Crystal record: NbSnSi6C4Ge4 (Amm2)

NbSnSi6C4Ge4 was derived from SnSi3C2Ge2 (Fmm2; itself made from SiC by substitution) by replacing 50% of the Sn by Pb in an ordered pattern, then replacing Pb by Nb.

How was it computed?
Structure relaxed by r2SCAN in the program VASP. Relaxed separately: the machine-learned potential PET-OMAD-S.

Computing times, on virtual CPUs of a shared Intel Xeon server
Method | k-points | One run
r2SCAN (VASP) | 5×5×5 | not given
r2SCAN (GPAW) | 5×5×5 | 11 min on 8 CPUs
OFR2 (VASP) | 5×5×5 | not given
rSCAN (VASP) | 5×5×5 | not given
PET-OMAD-S | n/a | under 1 s on 1 CPU
One run is the wall time to compute the 16-atom cell from scratch, at fixed geometry with those k-points, plus any analysis of its bands, orbitals and charges, which differs between methods.

A machine-learned potential finds that this structure, once disturbed, distorts and gains at least 5 meV per atom. The formation energy's elemental references include diamond-cubic C. The density of states is a broadened average over interpolated bands, and can be 20% or more from the value at the Fermi level itself.

Where are the atoms?
The crystal is orthorhombic (Amm2). Its primitive cell in POSCAR format:
NbSnSi6C4Ge4
1.0
0 6.3744 0
3.7391 0 5.3438
3.7391 0 -5.3438
C Si Ge Nb Sn
4 6 4 1 1
Direct
0.5 0.7174 0.7209
0 0.2224 0.2337
0.5 0.2791 0.2826
0 0.7663 0.7776
0.5 0.5841 0.4159
0 0.0792 0.9208
0.7488 0.6465 0.84
0.2512 0.16 0.3535
0.2512 0.6465 0.84
0.7488 0.16 0.3535
0.2466 0.2568 0.7432
0.7122 0.7773 0.2227
0.2878 0.7773 0.2227
0.7534 0.2568 0.7432
0.5 0.0714 0.9286
0 0.5991 0.4009

What does the calculation predict?
Formation energy (eV/atom): r2SCAN gives 0.302, PET-OMAD-S gives 0.278
Volume per atom (Å³): r2SCAN gives 15.92, PET-OMAD-S gives 15.82
Density of states within 0.4 eV of E_F (states/eV per atom): r2SCAN gives 0.33

It has no band gap in r2SCAN. The hybrid HSE06 in the program VASP has no result, as it failed a test of convergence. The tight-binding model GFN1-xTB has no result, as it relaxes the crystal to another structure.

What is known of its stability?
At 0 K, PET-OMAD-S finds it unstable, with imaginary vibration at the zone centre (down to 135i cm⁻¹). In r2SCAN it is unstable against its elements.